Relaxed structures: BiVO4

In BiVO4, one Bi atom in 6 was replaced by Mg, As or Zr. All runs used one cell of 36 atoms, in which the atoms and the lattice relaxed.

Mg substituting for Bi in BiVO4 (I41/amd), 1 in 6, relaxed in PBEsol:
36
Lattice="-7.1981 0.0008 0.049 0.0008 -7.2077 0.0136 3.5343 3.5856 9.4964" pbc="T T T"
Bi -0.007 -7.177 0.081
V -3.506 -3.597 0.056
O -4.915 0 0.501
O -2.277 -0.002 0.537
O -4.907 -3.585 1.061
O -2.2 -3.594 1.153
Mg 0.121 -3.521 1.475
V -3.609 -0.002 1.605
O -0.017 -5.911 2.096
O -0.016 -1.386 2.071
O -3.623 -5.89 2.707
O -3.625 -1.321 2.695
Bi -3.752 -3.607 3.14
V -0.02 -0.047 3.138
O 1.089 -3.624 3.438
O -1.561 -3.624 3.882
O 1.31 -0.039 4.238
O -1.333 -0.041 4.253
V -0.101 -3.632 4.683
Bi -3.628 -0.012 4.832
O -3.789 -4.938 5.305
O -3.784 -2.286 5.284
O 0.016 -4.937 5.814
O 0.02 -2.326 5.816
Bi 0 -0.024 6.343
V -3.695 -3.606 6.371
O -2.294 -0.019 6.9
O 2.294 -0.021 6.87
O -2.33 -3.599 7.385
O 2.233 -3.595 7.481
Bi -0.037 -3.619 7.87
V -3.593 -0.011 8.036
O 0.044 1.303 8.441
O 0.036 -1.338 8.454
O -3.597 -1.308 9.137
O -3.596 1.315 9.093

Mg substituting for Bi in BiVO4 (I41/amd), 1 in 6, relaxed in r2SCAN:
36
Lattice="-7.196 0.002 0.0504 0.002 -7.2067 0.0158 3.5312 3.5817 9.5443" pbc="T T T"
Bi -0.011 -7.167 0.093
V -3.501 -3.594 0.057
O -4.917 0 0.511
O -2.278 0 0.548
O -4.899 -3.58 1.071
O -2.197 -3.591 1.153
Mg 0.136 -3.496 1.475
V -3.612 0.001 1.614
O -0.016 -5.925 2.11
O -0.015 -1.391 2.087
O -3.626 -5.886 2.716
O -3.627 -1.318 2.705
Bi -3.756 -3.606 3.151
V -0.018 -0.055 3.157
O 1.082 -3.628 3.456
O -1.567 -3.629 3.914
O -1.33 -0.046 4.269
O 1.314 -0.044 4.256
V -0.104 -3.637 4.705
Bi -3.632 -0.015 4.862
O -3.799 -4.938 5.342
O -3.792 -2.284 5.32
O 0.018 -4.94 5.839
O 0.022 -2.333 5.841
V -3.699 -3.606 6.405
Bi 0.001 -0.027 6.377
O -2.292 -0.02 6.946
O 2.296 -0.022 6.911
O -2.329 -3.599 7.406
O 2.232 -3.595 7.522
Bi -0.035 -3.619 7.903
V -3.591 -0.013 8.082
O 0.037 -1.342 8.505
O 0.046 1.3 8.49
O -3.593 1.308 9.141
O -3.593 -1.311 9.181

As substituting for Bi in BiVO4 (I41/amd), 1 in 6, relaxed in PBEsol:
36
Lattice="-7.3106 0.0929 -0.0167 0.0929 -7.3141 -0.0163 3.6308 3.632 9.5905" pbc="T T T"
O -4.94 0.024 0.493
O -2.294 0.026 0.52
O -5.153 -3.812 1.09
O -2.515 -3.635 1.078
As 0.395 -4.013 1.585
V -3.623 0.014 1.596
O 0.293 -5.77 2.084
O 0.025 -1.092 2.113
O -3.541 -5.984 2.684
O -3.635 -1.314 2.675
Bi -3.589 -3.63 3.203
V 0.064 0.158 3.211
O 1.216 -3.682 3.52
O -1.433 -3.679 3.865
O 1.359 0.022 4.312
O -1.285 0.134 4.264
V -0.01 -3.637 4.752
Bi -3.633 0.044 4.804
O -3.661 -4.95 5.327
O -3.666 -2.297 5.261
O 0.08 -2.304 5.83
O 0.105 -4.952 5.866
V -3.601 -3.595 6.375
Bi 0.002 0.019 6.392
O -2.34 0.004 6.904
O 2.323 -0.057 6.958
O -2.247 -3.53 7.425
O 2.412 -3.623 7.505
Bi 0.07 -3.657 7.953
V -3.654 0.128 8.014
O 0.001 -1.339 8.471
O -0.113 1.306 8.518
O -3.608 1.551 8.897
O -3.611 -1.093 9.262
V -0.135 -0.043 9.571
Bi -3.66 3.704 9.565

As substituting for Bi in BiVO4 (I41/amd), 1 in 6, relaxed in r2SCAN:
36
Lattice="-7.2925 0.1114 -0.0324 0.1109 -7.3347 -0.0309 3.6331 3.6522 9.7085" pbc="T T T"
O -4.924 0.014 0.518
O -2.265 0.028 0.547
O -2.514 -3.635 1.04
O -5.172 -3.828 1.056
As 0.352 -4.087 1.408
V -3.604 0.014 1.599
O 0.318 -5.762 2.079
O 0.016 -1.059 2.149
O -3.51 -6.009 2.692
O -3.608 -1.305 2.705
V 0.058 0.195 3.237
Bi -3.505 -3.606 3.255
O 1.367 -3.64 3.776
O -1.351 -3.667 3.874
O 1.345 0.056 4.349
O -1.293 0.178 4.289
V 0.052 -3.618 4.82
Bi -3.615 0.076 4.766
O -3.553 -2.294 5.315
O -3.587 -4.957 5.386
O 0.081 -2.289 5.943
O 0.119 -4.942 5.961
V -3.539 -3.592 6.425
Bi -0.002 0.04 6.467
O -2.36 0.026 6.988
O 2.287 -0.059 7.056
O -2.203 -3.547 7.506
O 2.453 -3.617 7.569
Bi 0.088 -3.646 7.972
V -3.672 0.155 8.061
O -0.01 -1.322 8.56
O -0.129 1.315 8.608
O -3.629 1.569 8.96
O -3.618 -1.064 9.372
V -0.135 -0.03 9.663
Bi -3.646 3.68 9.673

Zr substituting for Bi in BiVO4 (I41/amd), 1 in 6, spin-polarized, relaxed in PBEsol:
{"group": "I-4m2", "cell": {"a": 7.21, "c": 19.103}, "sites": [["Bi", "2a", 0, 0, 0], ["Bi", "4e", 0, 0, 0.3319], ["Bi", "4f", 0, 0.5, 0.5821], ["O", "8i", 0, 0.1816, 0.8897], ["O", "8i", 0, 0.1821, 0.5573], ["O", "8i", 0, 0.1944, 0.2227], ["O", "8i", 0, 0.3174, 0.6928], ["O", "8i", 0, 0.3182, 0.0318], ["O", "8i", 0, 0.3264, 0.3478], ["V", "2b", 0, 0, 0.5], ["V", "2d", 0, 0.5, 0.75], ["V", "4e", 0, 0, 0.168], ["V", "4f", 0, 0.5, 0.0894], ["Zr", "2c", 0, 0.5, 0.25]]}
